Zn2Pb2AsP2Sb (P1)

Zn2Pb2AsP2Sb was derived from Zn2Sn2As3Sb (C2) by replacing 66.7% of the As by P in an ordered pattern, then replacing Sn by Pb.

Structure relaxed by r2SCAN in the program VASP. Relaxed separately: PBEsol (VASP) and the machine-learned potential PET-MAD-S 1.6.

Computing times, on virtual CPUs of a shared Intel Xeon server
Method | k-points | One run
r2SCAN (VASP) | 7×7×6 | not given
r2SCAN (GPAW) | 7×7×6 | 19 min on 8 CPUs
PBEsol (VASP) | 7×7×6 | not given
HSE06 (VASP) | 6×6×6 | not given
PET-MAD-S 1.6 | n/a | under 1 s on 1 CPU
One run is the wall time to compute the 8-atom cell from scratch, at fixed geometry with those k-points, plus any analysis of its bands, orbitals and charges, which differs between methods. HSE06 (VASP) takes its exact exchange from every second k-point along each axis.

The formation energy's elemental references include orthorhombic P. The density of states is a broadened average over interpolated bands, and can be 20% or more from the value at the Fermi level itself.

The crystal is triclinic (P1). Its primitive cell in extended XYZ format, in Å:
8
Lattice="0.0001 -5.9652 -0.0018 -2.6675 0.0017 5.3263 -6.7058 -2.9825 -0.0013" pbc="T T T"
Zn -7.207 -3.014 4.516
Zn -2.137 -5.868 0.727
P -1.343 -4.771 2.67
P -5.446 -4.564 4.163
As -3.918 -1.585 1.144
Pb -6.05 -6.126 2.095
Pb -3.349 -3.175 3.3
Sb -6.709 -4.271 0.015

Method | Formation energy (eV/atom) | Volume per atom (Å³) | Bulk modulus (GPa) | Density of states at E_F (states/eV per atom)
r2SCAN | −0.063 | 26.63 | n/a | 0.03
PBEsol | 0.054 | 26.22 | n/a | 0.07
PET-MAD-S 1.6 | −0.069 | 26.56 | 55 | n/a

It has no band gap in r2SCAN.

At 0 K, PET-MAD-S 1.6 finds no imaginary vibration in a supercell of 64 atoms.